Relaxed structures: Sc4S3

In Sc4S3, one S atom in 12 (site 1 of 2) was replaced by Se, Br or Te. All runs used one cell of 28 atoms, in which the atoms and the lattice relaxed.

Se substituting for S (site 1 of 2) in Sc4S3 (Cmmm), 1 in 12, relaxed in r2SCAN:
{"group": "Fmmm", "cell": {"a": 7.299, "b": 14.5, "c": 20.437}, "sites": [["S", "4b", 0, 0, 0.5], ["S", "8c", 0, 0.25, 0.25], ["S", "32p", 0.2495, 0.125, 0.1251], ["Sc", "8i", 0, 0, 0.131], ["Sc", "8i", 0, 0, 0.3748], ["Sc", "16k", 0.25, 0.1256, 0.25], ["Sc", "16m", 0, 0.2495, 0.3742], ["Sc", "16o", 0.2384, 0.1293, 0.5], ["Se", "4a", 0, 0, 0]]}

Se substituting for S (site 1 of 2) in Sc4S3 (Cmmm), 1 in 12, relaxed in PBEsol:
{"group": "Fmmm", "cell": {"a": 7.224, "b": 14.311, "c": 20.237}, "sites": [["S", "4b", 0, 0, 0.5], ["S", "8c", 0, 0.25, 0.25], ["S", "32p", 0.2497, 0.125, 0.1251], ["Sc", "8i", 0, 0, 0.1297], ["Sc", "8i", 0, 0, 0.3759], ["Sc", "16k", 0.25, 0.1262, 0.25], ["Sc", "16m", 0, 0.2497, 0.3734], ["Sc", "16o", 0.239, 0.1285, 0.5], ["Se", "4a", 0, 0, 0]]}

Br substituting for S (site 1 of 2) in Sc4S3 (Cmmm), 1 in 12, relaxed in r2SCAN:
{"group": "Fmmm", "cell": {"a": 7.29, "b": 14.563, "c": 20.405}, "sites": [["Br", "4a", 0, 0, 0], ["S", "4b", 0, 0, 0.5], ["S", "8c", 0, 0.25, 0.25], ["S", "32p", 0.2468, 0.1241, 0.1247], ["Sc", "8i", 0, 0, 0.1445], ["Sc", "8i", 0, 0, 0.3722], ["Sc", "16k", 0.25, 0.127, 0.25], ["Sc", "16m", 0, 0.2484, 0.374], ["Sc", "16o", 0.2242, 0.1358, 0.5]]}

Br substituting for S (site 1 of 2) in Sc4S3 (Cmmm), 1 in 12, relaxed in PBEsol:
{"group": "Fmmm", "cell": {"a": 7.219, "b": 14.34, "c": 20.197}, "sites": [["Br", "4a", 0, 0, 0], ["S", "4b", 0, 0, 0.5], ["S", "8c", 0, 0.25, 0.25], ["S", "32p", 0.2476, 0.1244, 0.1247], ["Sc", "8i", 0, 0, 0.1401], ["Sc", "8i", 0, 0, 0.3746], ["Sc", "16k", 0.25, 0.1268, 0.25], ["Sc", "16m", 0, 0.2489, 0.3733], ["Sc", "16o", 0.2275, 0.1334, 0.5]]}

Te substituting for S (site 1 of 2) in Sc4S3 (Cmmm), 1 in 12, relaxed in r2SCAN:
{"group": "Fmmm", "cell": {"a": 7.355, "b": 14.566, "c": 20.522}, "sites": [["S", "4a", 0, 0, 0], ["S", "8c", 0, 0.25, 0.25], ["S", "32p", 0.2495, 0.1249, 0.3745], ["Sc", "8i", 0, 0, 0.1264], ["Sc", "8i", 0, 0, 0.3604], ["Sc", "16k", 0.25, 0.1271, 0.25], ["Sc", "16m", 0, 0.2494, 0.1265], ["Sc", "16o", 0.2243, 0.1348, 0], ["Te", "4b", 0, 0, 0.5]]}

Te substituting for S (site 1 of 2) in Sc4S3 (Cmmm), 1 in 12, relaxed in PBEsol:
{"group": "Fmmm", "cell": {"a": 7.28, "b": 14.363, "c": 20.312}, "sites": [["S", "4b", 0, 0, 0.5], ["S", "8c", 0, 0.25, 0.25], ["S", "32p", 0.2496, 0.1249, 0.1253], ["Sc", "8i", 0, 0, 0.1384], ["Sc", "8i", 0, 0, 0.3751], ["Sc", "16k", 0.25, 0.1277, 0.25], ["Sc", "16m", 0, 0.2497, 0.3725], ["Sc", "16o", 0.2248, 0.1339, 0.5], ["Te", "4a", 0, 0, 0]]}

Te substituting for S (site 1 of 2) in Sc4S3 (Cmmm), 1 in 12, relaxed in r2SCAN+D3(BJ):
{"group": "Fmmm", "cell": {"a": 7.308, "b": 14.473, "c": 20.399}, "sites": [["S", "4b", 0, 0, 0.5], ["S", "8c", 0, 0.25, 0.25], ["S", "32p", 0.2495, 0.1249, 0.1255], ["Sc", "8i", 0, 0, 0.1399], ["Sc", "8i", 0, 0, 0.3731], ["Sc", "16k", 0.25, 0.1266, 0.25], ["Sc", "16m", 0, 0.2495, 0.3737], ["Sc", "16o", 0.2247, 0.1354, 0.5], ["Te", "4a", 0, 0, 0]]}
